Relaxed structures: Si3CGe2

Films of Si3CGe2 with (11-20) faces were cut to different thicknesses. Each has the bulk's composition, and bare surfaces. Indices refer to the conventional cell of the ordered crystal (P3m1). The in-plane lattice was held at the bulk's, and all atoms relaxed.

The (11-20) surface of Si3CGe2 (P3m1), 3.6 Å film, relaxed in PBEsol (GPAW):
12
Lattice="9.1174 0 0 0 6.3109 0 0 0 14.8223" pbc="T T F"
Ge 5.1 1.017 6.036
Ge 8.3 4.868 6.01
Si 6.19 5.434 7.13
Si 3.024 1.405 7.254
C 2.141 3.015 7.261
Si 0.317 0.038 7.442
Si 0.317 3.193 7.381
Si 3.024 4.561 7.569
C 2.141 6.171 7.561
Si 6.19 2.279 7.692
Ge 8.3 1.712 8.812
Ge 5.1 4.172 8.786

The (11-20) surface of Si3CGe2 (P3m1), 5.5 Å film, relaxed in PBEsol (GPAW):
18
Lattice="9.1174 0 0 0 6.3109 0 0 0 16.6447" pbc="T T F"
Ge 5.084 1.181 5.947
Ge 8.576 5.55 6.01
Si 0.298 3.384 6.811
C 2.072 2.934 6.975
Si 6.27 5.58 6.973
Si 2.922 1.236 7.07
Si 5.877 1.511 8.322
Ge 8.297 1.837 8.322
Ge 5.193 3.875 8.322
Si 2.783 4.104 8.322
Si 0.362 5.925 8.322
C 2.263 6.126 8.322
Si 2.922 1.236 9.575
C 2.072 2.934 9.67
Si 6.27 5.58 9.672
Si 0.298 3.384 9.833
Ge 8.576 5.55 10.635
Ge 5.084 1.181 10.698

The (11-20) surface of Si3CGe2 (P3m1), 7.3 Å film, relaxed in PBEsol (GPAW):
24
Lattice="9.1174 0 0 0 6.3109 0 0 0 18.467" pbc="T T F"
Ge 4.966 1.199 5.817
Ge 8.642 5.526 5.908
Si 6.246 5.656 6.727
Si 0.355 3.421 6.846
Si 2.903 1.24 7.193
C 2.079 2.93 7.179
Si 5.957 1.757 8.05
Si 0.319 6.081 8.207
Ge 8.371 1.918 8.286
Ge 5.243 4.099 8.275
Si 2.819 4.156 8.391
C 2.244 6.192 8.374
Si 2.819 1.001 10.076
C 2.244 3.037 10.093
Ge 5.243 0.943 10.192
Ge 8.371 5.073 10.181
Si 0.319 2.926 10.26
Si 5.957 4.913 10.417
Si 2.903 4.395 11.274
C 2.079 6.086 11.288
Si 0.355 0.266 11.621
Si 6.246 2.5 11.74
Ge 8.642 2.37 12.559
Ge 4.966 4.355 12.65
